Monoclinic Zr2VN3 from first principles

The starting structure is that of ZrN (Fm-3m), with 1/3 of the Zr replaced by V in one ordered arrangement.

Method
Structure relaxed by PBEsol in the program VASP. Relaxed separately: the machine-learned potential MACE-MPA-0.

Computing times, on virtual CPUs of a shared server
Method | k-points | One run
PBEsol (VASP) | 10×5×10 | 5 min on 16 CPUs
MACE-MPA-0 | n/a | under 1 s on 1 CPU
One run is the wall time to compute the 12-atom cell from scratch, at fixed geometry with those k-points, plus any analysis of its bands, orbitals and charges, which differs between methods.

To within 0.02 Å, the relaxed crystal has the higher symmetry I4/mmm. A machine-learned potential finds that this structure, once disturbed, distorts and gains at least 5 meV per atom. In a test of crystals so near a higher symmetry, about one in twenty had stopped over 1 meV per atom short of its minimum. The density of states is a broadened average over interpolated bands, and can be 20% or more from the value at the Fermi level itself. Bulk Zr2VN3 was computed with one antiparallel order, which can lower its symmetry. At its relaxed geometry under PBEsol, the parallel order ends about 30 meV per magnetic atom higher, and no other order was tried.

Properties
Property | PBEsol | MACE-MPA-0
Formation energy (eV/atom) | −1.626 | −1.452
Volume per atom (Å³) | 10.97 | 11.37
Bulk modulus (GPa) | n/a | 238
Density of states within 0.4 eV of E_F (states/eV per atom) | 0.47 | n/a

It has no band gap in PBEsol, and the states at the Fermi level are mainly V d and Zr d.

Stability
At 0 K, MACE-MPA-0 finds it unstable, with imaginary vibration at the zone centre (down to 62i cm⁻¹).

Structure
The crystal is monoclinic (C2/m). Its 12-atom cell in fractional coordinates:
a, b, c = 3.151, 6.288, 7.006 Å; α, β, γ = 102.9°, 77°, 90°
N 0 0 0
N 0.3358 0.3319 0.3283
N 0.6642 0.1681 0.6717
N 0 0.5 0
N 0.3358 0.8319 0.3283
N 0.6642 0.6681 0.6717
V 0.5 0.25 0
V 0.5 0.75 0
Zr 0.8409 0.0794 0.3183
Zr 0.1591 0.4206 0.6817
Zr 0.8409 0.5794 0.3183
Zr 0.1591 0.9206 0.6817